Relaxed structures: SnSO4

In a sheet of SnSO4, every Sn atom was replaced by Hf or Pb. Each began in the structure of SnSO4, and the atoms and the in-plane lattice relaxed within its symmetry.

A sheet of SnSO4, relaxed in PBEsol (VASP):
12
Lattice="7.6267 0.0029 0 -0.0021 5.3979 0 0 0 18.7447" pbc="T T F"
O 4.168 4.054 6.955
S 5.043 4.054 8.099
O 5.938 2.851 8.162
O 5.937 5.258 8.162
Sn 2.059 4.053 8.992
O 0.402 1.354 9.355
O 4.214 4.054 9.39
Sn 5.873 1.356 9.753
O 2.126 0.151 10.583
S 1.23 1.354 10.645
O 2.125 2.558 10.583
O 0.356 1.354 11.79

A sheet of HfSO4, relaxed in PBEsol (VASP):
12
Lattice="5.9161 -1.8517 0 -1.1588 5.0831 0 0 0 18.0049" pbc="T T F"
O 2.752 2.524 5.397
S 2.983 2.547 6.792
O 5.067 -1.389 7.226
O 3.631 1.299 7.314
O 1.702 2.705 7.608
Hf 4.57 0.016 8.599
Hf 1.033 3.483 9.406
O 5.24 -0.763 10.397
O 1.253 -0.316 10.691
O 1.529 2.078 10.779
S 0.605 0.931 11.213
O 0.374 0.908 12.608

A sheet of PbSO4, unstable to distortion according to a learned potential, relaxed in PBEsol (VASP):
12
Lattice="6.6879 0.5874 0 0.42 6.7004 0 0 0 18.0572" pbc="T T F"
O 5.513 4.318 7.745
O 3.744 6.043 7.745
O 0.634 1.085 8.332
S 4.833 5.39 8.531
Pb 4.924 2.349 9.029
Pb 1.79 5.405 9.029
O 5.823 6.406 8.954
O 2.269 2.762 9.103
S 1.279 1.746 9.526
O 4.188 4.729 9.725
O 1.959 0.674 10.312
O 0.19 2.399 10.312

A sheet of PbSO4, held on the lattice of SnSO4, relaxed in PBEsol (VASP):
12
Lattice="7.6244 0.0038 0 -0.0014 5.3974 0 0 0 18.7447" pbc="T T F"
O 3.993 4.099 7.12
O 5.89 2.826 8.027
S 5.055 4.056 8.126
O 5.968 5.233 8.059
Pb 2.064 4.048 8.928
O 0.572 1.363 9.242
O 4.384 4.064 9.503
Pb 5.876 1.351 9.817
S 1.244 1.356 10.619
O 2.079 0.125 10.717
O 2.156 2.533 10.685
O 0.182 1.398 11.625
